Relaxed structures: NaLa2NbO6

One point defect at a time was put into NaLa2NbO6: Na-on-La antisite (site 1 of 2); La vacancy (site 2 of 2); Nb-on-La antisite (site 2 of 2). The perfect cell has 30 atoms. Its lattice was held, and the atoms relaxed.

NaLa2NbO6 (R3), relaxed in HSE06:
{"group": "R3", "cell": {"a": 5.843, "c": 14.503}, "sites": [["La", "3a", 0, 0, 0.2691], ["La", "3a", 0, 0, 0.7667], ["Na", "3a", 0, 0, 0.9987], ["Nb", "3a", 0, 0, 0.4918], ["O", "9b", 0.0186, 0.4101, 0.2235], ["O", "9b", 0.0812, 0.691, 0.0669]]}

A neutral Na-on-La antisite (site 1 of 2) in NaLa2NbO6 (R3), 30-atom cell, spin-polarized, relaxed in HSE06:
30
Lattice="-2.9214 -5.06 0 5.8428 0 0 0 0 14.5034" pbc="T T T"
O 3.561 -3.054 0.988
O 1.381 -1.544 0.993
O 3.886 -0.384 1.064
La -0.023 -3.375 1.441
Nb 2.896 -1.69 2.332
O 1.812 -2.975 3.282
O 4.547 -2.016 3.295
O 2.308 -0.091 3.254
La 5.8 -0.026 3.876
Na -0.042 -3.415 4.786
O 1.335 -4.949 5.798
O -2.057 -3.855 5.8
O 0.606 -1.463 5.769
La 2.891 -1.745 6.184
Nb -0.03 -0.084 7.115
O 4.694 -1.408 7.978
O 1.671 -0.392 7.985
O 2.314 -3.543 8.065
La -0.021 -3.473 8.545
Na 2.904 -1.789 9.596
O 0.648 -2.09 10.468
O -1.3 -3.277 10.61
O 0.338 -4.839 10.696
Na 2.949 -5.007 11.198
Nb 0.065 -3.278 12.114
O 1.845 -3.45 12.679
O -0.524 -1.701 12.96
O -0.807 -4.46 13.291
La 3.009 -1.588 13.631
Na -2.862 -4.999 14.415

A neutral Na-on-La antisite (site 1 of 2) in NaLa2NbO6 (R3), 30-atom cell, spin-polarized, relaxed in PBEsol:
30
Lattice="-2.9124 -5.0445 0 5.8249 0 0 0 0 14.3242" pbc="T T T"
O 3.514 -3.018 0.938
O 1.351 -1.516 0.945
O 3.926 -0.386 1.057
La -0.038 -3.375 1.322
Nb 2.867 -1.684 2.304
O 1.77 -2.978 3.23
O 2.27 -0.058 3.179
O 4.512 -2.028 3.27
La 5.754 -0.036 3.765
Na -0.049 -3.414 4.714
O 1.331 -4.969 5.699
O -2.078 -3.846 5.678
O 0.62 -1.46 5.673
La 2.885 -1.748 6.12
Nb -0.012 -0.085 7.033
O 4.697 -1.402 7.941
O 1.699 -0.375 7.883
O 2.317 -3.51 7.951
La 0.005 -3.444 8.586
Na 2.901 -1.785 9.528
O 0.854 -2.174 10.393
O -1.418 -3.445 10.562
O 0.309 -4.86 10.672
Na 5.761 -0.036 10.938
Nb 0.103 -3.221 11.925
O 1.861 -3.445 12.615
O -0.57 -1.613 12.706
O -0.702 -4.336 13.316
La 2.989 -1.501 13.382
Na 2.969 -4.935 14.162

A neutral Na-on-La antisite (site 1 of 2) in NaLa2NbO6 (R3), 30-atom cell, spin-polarized, relaxed in r2SCAN:
30
Lattice="-2.9255 -5.0671 0 5.851 0 0 0 0 14.2569" pbc="T T T"
O 3.534 -3.027 0.962
O 1.371 -1.477 0.969
O 3.963 -0.359 1.076
La -0.028 -3.355 1.366
Nb 2.889 -1.668 2.294
O 2.303 -0.053 3.227
O 1.802 -2.943 3.281
O 4.523 -2.014 3.312
La 5.791 -0.018 3.758
Na -0.054 -3.418 4.683
O 1.313 -4.912 5.731
O 0.568 -1.502 5.685
O -2.015 -3.881 5.759
La 2.889 -1.76 6.012
Nb -0.042 -0.116 7.036
O 4.647 -1.435 7.875
O 1.662 -0.466 7.909
O 2.321 -3.593 8.015
La -0.047 -3.514 8.279
Na 2.88 -1.842 9.463
O 0.622 -2.198 10.194
O -1.305 -3.385 10.427
O 0.336 -5 10.712
Na 5.778 -0.004 10.777
Nb 0.124 -3.258 11.898
O 1.927 -3.411 12.42
O -0.47 -1.625 12.68
O -0.713 -4.333 13.236
La 3.057 -1.495 13.322
Na -2.842 -4.937 14.105

A neutral La vacancy (site 2 of 2) in NaLa2NbO6 (R3), 30-atom cell, spin-polarized, relaxed in HSE06:
29
Lattice="-2.9214 -5.06 0 5.8428 0 0 0 0 14.5034" pbc="T T T"
O 1.395 -1.692 0.807
O 3.665 -3.099 0.857
O 3.727 -0.373 0.978
La 0.036 -3.322 1.644
Nb 2.969 -1.789 2.059
O 1.691 -2.527 3.346
O 4.378 -2.219 3.316
O 2.742 -0.112 3.443
Na 0.056 -3.346 4.891
La 2.995 -1.828 5.352
O 1.253 -4.877 6.228
O -1.868 -3.782 6.169
O 0.852 -1.652 6.428
Nb -0.011 -0.063 7.101
La 0.113 -3.281 8.391
O 4.927 -1.257 8.43
O 2.501 -3.662 8.506
O -1.591 -4.913 8.678
Na 2.884 -1.63 9.49
O 0.443 -4.723 10.484
O 0.844 -2.188 10.545
La 5.734 -0.103 10.687
O 4.009 -2.703 11.17
Nb -0.016 -3.482 11.854
O -1.156 -4.809 12.688
O -0.644 -1.748 12.758
O 1.529 -3.723 12.893
La 2.837 -1.76 13.27
Na 5.823 -0.027 14.393

A neutral La vacancy (site 2 of 2) in NaLa2NbO6 (R3), 30-atom cell, spin-polarized, relaxed in PBEsol:
29
Lattice="-2.9124 -5.0445 0 5.8249 0 0 0 0 14.3242" pbc="T T T"
O 3.69 -3.065 0.805
O 1.366 -1.73 0.821
O 3.664 -0.404 0.797
La 0.012 -3.412 1.68
Nb 2.93 -1.729 2.065
O 1.676 -2.601 3.341
O 4.349 -2.348 3.31
O 2.8 -0.186 3.322
Na 0.035 -3.378 4.804
La 2.976 -1.711 5.23
O -1.845 -3.69 6.139
O 1.21 -4.78 6.226
O 0.825 -1.603 6.317
Nb 0.008 -0.004 7.015
La 0.105 -3.261 8.238
O 4.93 -1.231 8.371
O 2.464 -3.624 8.462
O -1.558 -4.907 8.584
Na 2.875 -1.598 9.359
O 0.47 -4.683 10.328
O 0.829 -2.183 10.381
La 5.729 -0.054 10.561
O 3.969 -2.732 11.017
Nb -0.024 -3.468 11.739
O -1.172 -4.819 12.51
O -0.591 -1.722 12.594
O 1.55 -3.736 12.731
La 2.872 -1.773 13.165
Na -0.01 -0.04 14.264

A neutral La vacancy (site 2 of 2) in NaLa2NbO6 (R3), 30-atom cell, spin-polarized, relaxed in r2SCAN:
29
Lattice="-2.9255 -5.0671 0 5.851 0 0 0 0 14.2569" pbc="T T T"
O 3.638 -3.115 0.813
O 1.374 -1.663 0.787
O 3.747 -0.394 0.904
La 0.015 -3.357 1.537
Nb 2.955 -1.783 2.026
O 1.68 -2.547 3.318
O 4.392 -2.26 3.275
O 2.753 -0.145 3.356
Na 0.066 -3.354 4.761
La 3.032 -1.798 5.294
O 1.272 -4.809 6.103
O -1.791 -3.781 6.084
O 0.847 -1.658 6.289
Nb 0.01 -0.051 6.965
La 0.094 -3.299 8.214
O 4.908 -1.267 8.266
O 2.502 -3.655 8.375
O -1.578 -4.965 8.549
Na 2.877 -1.619 9.305
O 0.44 -4.751 10.335
O 0.901 -2.183 10.419
La 5.751 -0.092 10.545
O 4.034 -2.713 10.919
Nb -0.022 -3.481 11.688
O -1.214 -4.781 12.523
O -0.643 -1.742 12.593
O 1.511 -3.75 12.756
La 2.821 -1.75 13
Na 5.819 -0.027 14.167

A neutral Nb-on-La antisite (site 2 of 2) in NaLa2NbO6 (R3), 30-atom cell, relaxed in HSE06:
30
Lattice="-2.9214 -5.06 0 5.8428 0 0 0 0 14.5034" pbc="T T T"
Na 0 0 0.457
La 0 -3.373 0.762
O 3.65 -3.001 1.027
O 1.419 -1.66 1.027
O 3.696 -0.399 1.027
Nb 2.921 -1.687 2.446
O 2.356 -3.268 3.421
O 4.574 -1.386 3.421
O 1.834 -0.406 3.421
Na 0 -3.373 4.435
Nb 0 0 4.422
O 1.294 -4.83 5.654
O -1.909 -3.766 5.654
O 0.614 -1.524 5.654
La 2.921 -1.687 6.107
Nb 0 0 6.956
O 2.272 -3.432 7.919
O 4.758 -1.376 7.919
O 1.735 -0.252 7.919
La 0 -3.373 8.549
Na 2.921 -1.687 9.532
O 0.691 -4.788 10.7
O -1.571 -3.265 10.7
O 0.88 -2.067 10.7
La 0 0 11.363
Nb 0 -3.373 11.87
O -1.067 -4.608 13.05
O 1.603 -3.68 13.05
O -0.536 -1.832 13.05
La 2.921 -1.687 13.639

A neutral Nb-on-La antisite (site 2 of 2) in NaLa2NbO6 (R3), 30-atom cell, relaxed in PBEsol:
30
Lattice="-2.9124 -5.0445 0 5.8249 0 0 0 0 14.3242" pbc="T T T"
Na 0 0 0.357
La 0 -3.363 0.751
O 3.629 -3.003 0.991
O 1.41 -1.642 0.991
O 3.698 -0.4 0.991
Nb 2.912 -1.681 2.395
O 2.354 -3.286 3.383
O 4.582 -1.363 3.383
O 1.802 -0.395 3.383
Nb 0 0 4.345
Na 0 -3.363 4.39
O 1.282 -4.803 5.619
O -1.888 -3.753 5.619
O 0.606 -1.533 5.619
La 2.912 -1.681 6.036
Nb 0 0 6.919
O 2.281 -3.408 7.871
O 4.724 -1.365 7.871
O 1.732 -0.271 7.871
La 0 -3.363 8.423
Na 2.912 -1.681 9.42
O 0.685 -4.787 10.549
O -1.576 -3.244 10.549
O 0.891 -2.058 10.549
La 0 0 11.176
Nb 0 -3.363 11.725
O -1.085 -4.593 12.901
O 1.607 -3.687 12.901
O -0.523 -1.809 12.901
La 2.912 -1.681 13.43

A neutral Nb-on-La antisite (site 2 of 2) in NaLa2NbO6 (R3), 30-atom cell, relaxed in r2SCAN:
30
Lattice="-2.9255 -5.0671 0 5.851 0 0 0 0 14.2569" pbc="T T T"
Na 0 0 0.264
La 0 -3.378 0.806
O 3.629 -3.028 0.999
O 1.414 -1.629 0.999
O 3.733 -0.411 0.999
Nb 2.925 -1.689 2.377
O 2.334 -3.277 3.398
O 4.596 -1.408 3.398
O 1.846 -0.383 3.398
Nb 0 0 4.344
Na 0 -3.378 4.373
O 1.282 -4.8 5.61
O -1.872 -3.777 5.61
O 0.59 -1.557 5.61
La 2.925 -1.689 5.965
Nb 0 0 6.906
O 2.316 -3.429 7.863
O 4.737 -1.347 7.863
O 1.723 -0.291 7.863
La 0 -3.378 8.335
Na 2.925 -1.689 9.364
O 0.653 -4.827 10.5
O -1.581 -3.219 10.5
O 0.928 -2.088 10.5
La 0 0 11.013
Nb 0 -3.378 11.677
O -1.095 -4.61 12.834
O 1.614 -3.71 12.834
O -0.519 -1.814 12.834
La 2.925 -1.689 13.318
